Relaxed structures from a DFT study of Si on Sb's site in AlSb (F-43m)

They can include metastable forms, forms that only their symmetry keeps from distorting, and reference structures, such as a clean host or a free molecule. Many lattices were held, and may come from another functional.

A supercell with the defect (32 Al, 31 Sb and 1 Si atoms, charge -1), relaxed in r2SCAN:
64
Lattice="0 12.3673 0 -12.3673 0 0 0 0 12.3673" pbc="T T T"
Al -6.199 0 0.001
Al -3.075 3.095 0.006
Al -6.194 6.173 0.005
Al 0 6.175 0.004
Al -9.275 9.295 0
Al -3.078 9.292 0.008
Al -12.241 0.13 0.126
Al -9.401 2.973 0.124
Sb -4.639 1.547 1.546
Si -10.821 1.552 1.547
Sb -7.761 4.617 1.526
Sb -10.823 7.738 1.548
Sb -4.637 7.732 1.546
Sb -1.517 10.855 1.528
Sb -1.517 4.615 1.567
Sb -7.759 10.853 1.567
Al -9.4 0.13 2.968
Al -12.242 2.972 2.969
Al -3.078 0.001 3.092
Al -6.203 3.094 3.085
Al -9.277 6.175 3.091
Al -3.08 6.174 3.086
Al -6.197 9.291 3.085
Al -0.001 9.298 3.094
Sb -7.76 1.536 4.609
Sb -1.515 1.561 4.607
Sb -10.84 4.617 4.61
Sb -4.638 4.629 4.629
Sb -7.731 7.731 4.637
Sb -1.544 7.733 4.637
Sb -4.639 10.826 4.637
Sb -10.804 10.856 4.611
Al -6.199 0.013 6.169
Al 0 0.002 6.171
Al -9.281 3.095 6.167
Al -3.079 3.08 6.166
Al -12.361 6.175 6.173
Al -6.187 6.174 6.179
Al -9.283 9.292 6.17
Al -3.092 9.278 6.185
Sb -10.822 1.548 7.732
Sb -4.637 1.546 7.73
Sb -7.735 4.629 7.731
Sb -1.542 4.629 7.725
Sb -10.821 7.733 7.731
Sb -4.638 7.719 7.727
Sb -7.731 10.826 7.729
Sb -1.545 10.826 7.733
Al -9.276 0.001 9.291
Al -3.076 0.013 9.292
Al -12.364 3.095 9.293
Al -6.199 3.08 9.29
Al -9.282 6.173 9.288
Al -3.088 6.175 9.277
Al -12.36 9.291 9.29
Al -6.181 9.276 9.273
Sb -4.639 4.628 10.826
Sb -7.731 7.733 10.824
Sb -1.545 7.73 10.823
Sb -4.637 10.826 10.824
Sb -1.515 1.536 10.855
Sb -7.761 1.561 10.853
Sb -10.805 4.617 10.853
Sb -10.84 10.853 10.852

A supercell with the defect (108 Al, 107 Sb and 1 Si atoms, charge -1), relaxed in r2SCAN:
216
Lattice="0 18.5509 0 -18.5509 0 0 0 0 18.5509" pbc="T T T"
Al -12.395 -0.001 0.007
Al -6.178 0.001 0.002
Al -9.287 3.076 0.002
Al -12.388 6.154 0.002
Al -6.186 6.177 -0.001
Al -0.002 6.163 0
Al -9.28 9.271 0.001
Al -3.09 9.282 0.01
Al -18.545 12.382 0.004
Al -12.371 12.372 0.001
Al -6.178 12.376 0.007
Al -15.463 15.489 0.004
Al -9.28 15.46 0.005
Al -3.071 15.487 0.013
Al -18.424 0.136 0.128
Al -15.588 2.966 0.129
Si -17.005 1.548 1.548
Sb -4.621 1.541 1.538
Sb -13.949 4.608 1.527
Sb -7.732 4.622 1.539
Sb -17.002 7.715 1.543
Sb -10.831 7.712 1.535
Sb -4.631 7.715 1.545
Sb -13.916 10.818 1.543
Sb -7.729 10.82 1.546
Sb -4.629 13.932 1.549
Sb -7.73 17.006 1.547
Sb -1.512 17.044 1.526
Sb -10.839 1.543 1.552
Sb -1.511 4.603 1.563
Sb -1.543 10.837 1.552
Sb -17.007 13.933 1.552
Sb -10.834 13.923 1.555
Sb -13.949 17.039 1.572
Al -15.586 0.133 2.966
Al -18.42 2.967 2.964
Al -9.282 0.001 3.088
Al -3.067 0.001 3.091
Al -12.396 3.094 3.09
Al -6.176 3.078 3.08
Al -15.456 6.164 3.094
Al -9.28 6.17 3.082
Al -3.069 6.159 3.076
Al -18.543 9.274 3.082
Al -12.37 9.265 3.084
Al -6.178 9.268 3.087
Al -15.463 12.372 3.085
Al -9.279 12.37 3.09
Al -3.089 12.383 3.1
Al -12.391 15.48 3.087
Al -6.18 15.469 3.099
Al -0.003 15.491 3.095
Sb -13.947 1.532 4.606
Sb -7.729 1.543 4.634
Sb -1.509 1.561 4.601
Sb -17.02 4.608 4.603
Sb -10.83 4.629 4.628
Sb -4.629 4.625 4.624
Sb -13.915 7.726 4.636
Sb -7.727 7.714 4.627
Sb -1.541 7.724 4.623
Sb -17.005 10.824 4.637
Sb -10.82 10.81 4.631
Sb -4.635 10.82 4.636
Sb -13.914 13.912 4.636
Sb -7.729 13.913 4.638
Sb -1.543 13.932 4.643
Sb -16.985 17.043 4.606
Sb -10.824 17.004 4.637
Sb -4.632 17.02 4.638
Al -12.391 0.006 6.156
Al -6.181 0.005 6.185
Al 0.001 0.002 6.161
Al -15.456 3.099 6.16
Al -9.283 3.086 6.174
Al -3.066 3.08 6.154
Al -18.542 6.163 6.154
Al -12.366 6.18 6.18
Al -6.177 6.168 6.17
Al -15.459 9.274 6.181
Al -9.272 9.263 6.175
Al -3.083 9.27 6.175
Al -12.367 12.362 6.177
Al -6.181 12.366 6.184
Al 0.001 12.377 6.183
Al -15.47 15.477 6.156
Al -9.277 15.46 6.183
Al -3.091 15.473 6.191
Sb -17 1.547 7.713
Sb -10.834 1.536 7.714
Sb -4.625 1.554 7.718
Sb -13.914 4.635 7.726
Sb -7.73 4.627 7.72
Sb -1.539 4.631 7.715
Sb -17.01 7.717 7.716
Sb -10.821 7.726 7.73
Sb -4.631 7.716 7.717
Sb -13.915 10.823 7.731
Sb -7.726 10.809 7.723
Sb -1.544 10.822 7.728
Sb -17.003 13.931 7.725
Sb -10.821 13.908 7.729
Sb -4.637 13.916 7.732
Sb -13.916 17.001 7.716
Sb -7.729 17.005 7.73
Sb -1.542 17.023 7.733
Al -15.459 0.002 9.263
Al -9.281 0.002 9.27
Al -3.086 0.015 9.279
Al -18.541 3.09 9.264
Al -12.371 3.085 9.267
Al -6.179 3.089 9.27
Al -15.459 6.182 9.271
Al -9.273 6.175 9.272
Al -3.083 6.174 9.267
Al -18.546 9.271 9.269
Al -12.367 9.275 9.276
Al -6.175 9.265 9.268
Al -15.461 12.378 9.274
Al -9.271 12.361 9.271
Al -3.086 12.373 9.278
Al -18.549 15.475 9.277
Al -12.372 15.46 9.27
Al -6.18 15.465 9.281
Sb -13.914 1.542 10.819
Sb -7.73 1.545 10.822
Sb -1.543 1.564 10.827
Sb -17.005 4.637 10.821
Sb -10.821 4.624 10.816
Sb -4.637 4.638 10.82
Sb -13.915 7.728 10.823
Sb -7.729 7.727 10.818
Sb -1.544 7.727 10.819
Sb -17.005 10.823 10.822
Sb -10.822 10.823 10.824
Sb -4.636 10.819 10.818
Sb -13.92 13.925 10.829
Sb -7.729 13.912 10.821
Sb -1.544 13.928 10.827
Sb -17.006 17.023 10.827
Sb -10.823 17.004 10.82
Sb -4.635 17.02 10.826
Al -6.18 0.009 12.378
Al 0 0.017 12.377
Al -15.467 3.082 12.369
Al -9.281 3.083 12.375
Al -3.09 3.103 12.379
Al -12.373 6.168 12.364
Al -6.183 6.183 12.368
Al 0.001 6.183 12.371
Al -15.462 9.272 12.374
Al -9.278 9.27 12.368
Al -3.089 9.276 12.366
Al -18.549 12.377 12.372
Al -12.37 12.374 12.37
Al -6.182 12.366 12.366
Al -15.466 15.473 12.377
Al -9.278 15.458 12.368
Al -3.09 15.473 12.376
Al -12.371 18.548 12.371
Sb -10.833 1.542 13.928
Sb -4.626 1.549 13.929
Sb -17.01 1.554 13.933
Sb -13.917 4.622 13.914
Sb -7.73 4.635 13.913
Sb -1.545 4.648 13.927
Sb -17.001 7.718 13.926
Sb -10.825 7.716 13.909
Sb -4.638 7.732 13.915
Sb -13.914 10.823 13.916
Sb -7.732 10.821 13.914
Sb -1.544 10.823 13.915
Sb -17.012 13.929 13.928
Sb -10.829 13.922 13.923
Sb -4.636 13.913 13.913
Sb -13.922 17.017 13.926
Sb -7.73 17.005 13.915
Sb -1.545 17.02 13.924
Al -15.464 0.006 15.486
Al -3.071 0.016 15.488
Al -12.394 3.073 15.481
Al -6.182 3.094 15.464
Al -0.005 3.103 15.486
Al -15.468 6.153 15.476
Al -9.28 6.175 15.463
Al -3.091 6.194 15.47
Al -12.369 9.267 15.458
Al -6.183 9.278 15.462
Al 0.001 9.274 15.464
Al -15.459 12.375 15.464
Al -9.278 12.369 15.46
Al -3.085 12.375 15.465
Al -18.543 15.491 15.483
Al -12.375 15.469 15.471
Al -6.181 15.46 15.462
Al -9.28 18.545 15.466
Sb -7.73 1.542 17.006
Sb -1.513 1.536 17.041
Sb -13.949 1.561 17.044
Sb -16.989 4.608 17.042
Sb -10.827 4.622 17.002
Sb -4.635 4.637 17.008
Sb -13.915 7.714 17
Sb -7.731 7.727 17.005
Sb -1.542 7.735 17.02
Sb -17.004 10.824 17.008
Sb -10.824 10.82 17.005
Sb -4.636 10.826 17.009
Sb -13.922 13.924 17.018
Sb -7.731 13.914 17.008
Sb -1.544 13.929 17.01
Sb -17.025 17.045 17.042
Sb -10.829 17.011 17.02
Sb -4.635 17.006 17.006
Al -3.07 3.098 18.548
Al -15.46 9.264 18.548

A supercell with the defect (32 Al, 31 Sb and 1 Si atoms, charge -1), relaxed in HSE06 with r2SCAN's correction to the forces for the k-mesh:
64
Lattice="0 12.3073 0 -12.3073 0 0 0 0 12.3073" pbc="T T T"
Al -6.171 0.003 0.001
Al -3.062 3.076 0
Al -6.164 6.144 0.011
Al -0.002 6.137 0
Al -9.232 9.246 0.002
Al -3.065 9.247 0.009
Al -12.187 0.121 0.12
Al -9.35 2.961 0.119
Si -10.769 1.54 1.54
Sb -4.616 1.538 1.539
Sb -7.719 4.59 1.522
Sb -10.769 7.687 1.537
Sb -4.615 7.697 1.543
Sb -1.51 10.797 1.522
Sb -1.512 4.586 1.556
Sb -7.721 10.798 1.556
Al -9.349 0.121 2.959
Al -12.188 2.959 2.959
Al -3.06 0.002 3.076
Al -6.169 3.077 3.075
Al -9.23 6.139 3.077
Al -3.062 6.143 3.068
Al -12.303 9.246 3.073
Al -6.167 9.247 3.071
Sb -7.719 1.524 4.589
Sb -1.512 1.556 4.589
Sb -10.786 4.589 4.589
Sb -4.614 4.613 4.61
Sb -7.698 7.696 4.613
Sb -1.532 7.694 4.611
Sb -10.752 10.797 4.588
Sb -4.617 10.777 4.613
Al -6.165 0.014 6.143
Al 0.001 0.002 6.138
Al -9.232 3.077 6.138
Al -3.063 3.072 6.14
Al -12.295 6.145 6.142
Al -6.157 6.153 6.15
Al -9.239 9.248 6.143
Al -3.075 9.234 6.15
Sb -10.771 1.542 7.693
Sb -4.615 1.545 7.694
Sb -7.699 4.614 7.692
Sb -1.533 4.614 7.69
Sb -10.769 7.698 7.696
Sb -4.616 7.693 7.691
Sb -7.696 10.777 7.693
Sb -1.536 10.775 7.692
Al -9.233 0.004 9.247
Al -3.064 0.012 9.243
Al -6.169 3.073 9.243
Al 0 3.079 9.246
Al -9.238 6.145 9.245
Al -3.075 6.152 9.233
Al -12.302 9.246 9.245
Al -6.155 9.235 9.232
Sb -1.51 1.522 10.798
Sb -7.721 1.558 10.798
Sb -10.753 4.59 10.796
Sb -4.617 4.611 10.774
Sb -7.694 7.695 10.775
Sb -1.537 7.694 10.775
Sb -10.786 10.797 10.798
Sb -4.615 10.776 10.773

A supercell with the defect (32 Al, 31 Sb and 1 Si atoms, charge -1), relaxed in PBEsol with r2SCAN's correction to the forces for the k-mesh:
64
Lattice="0 12.3379 0 -12.3379 0 0 0 0 12.3379" pbc="T T T"
Al -6.187 0.002 0.002
Al -3.067 3.083 0.002
Al -12.336 6.151 0.002
Al -6.182 6.156 0.008
Al -9.255 9.271 0.002
Al -3.071 9.267 0.008
Al -12.213 0.124 0.124
Al -9.378 2.96 0.124
Si -10.796 1.542 1.542
Sb -4.627 1.542 1.542
Sb -7.742 4.596 1.522
Sb -10.796 7.711 1.542
Sb -4.627 7.711 1.542
Sb -1.512 10.826 1.522
Sb -1.512 4.596 1.563
Sb -7.742 10.826 1.563
Al -9.378 0.124 2.96
Al -12.213 2.96 2.96
Al -3.067 0.002 3.082
Al -6.187 3.083 3.082
Al -9.255 6.151 3.082
Al -3.071 6.156 3.076
Al -12.336 9.271 3.082
Al -6.182 9.267 3.076
Sb -7.742 1.522 4.596
Sb -1.512 1.563 4.596
Sb -10.816 4.596 4.596
Sb -4.627 4.621 4.621
Sb -7.717 7.711 4.621
Sb -1.536 7.712 4.621
Sb -10.775 10.826 4.596
Sb -4.626 10.802 4.621
Al -12.336 0.002 6.151
Al -6.182 0.008 6.156
Al -9.255 3.083 6.151
Al -3.071 3.076 6.156
Al -12.33 6.156 6.156
Al -6.172 6.166 6.166
Al -9.262 9.267 6.156
Al -3.081 9.257 6.166
Sb -10.796 1.542 7.711
Sb -4.627 1.542 7.711
Sb -7.717 4.621 7.711
Sb -1.536 4.621 7.712
Sb -10.796 7.711 7.711
Sb -4.627 7.711 7.711
Sb -7.717 10.802 7.712
Sb -1.536 10.802 7.711
Al -9.255 0.002 9.271
Al -3.071 0.008 9.266
Al -12.336 3.083 9.271
Al -6.182 3.076 9.266
Al -9.262 6.156 9.266
Al -3.081 6.166 9.256
Al -12.33 9.267 9.266
Al -6.172 9.257 9.256
Sb -1.512 1.522 10.826
Sb -7.742 1.563 10.826
Sb -10.775 4.596 10.826
Sb -4.626 4.621 10.802
Sb -7.717 7.712 10.802
Sb -1.536 7.711 10.802
Sb -10.816 10.826 10.826
Sb -4.627 10.802 10.802
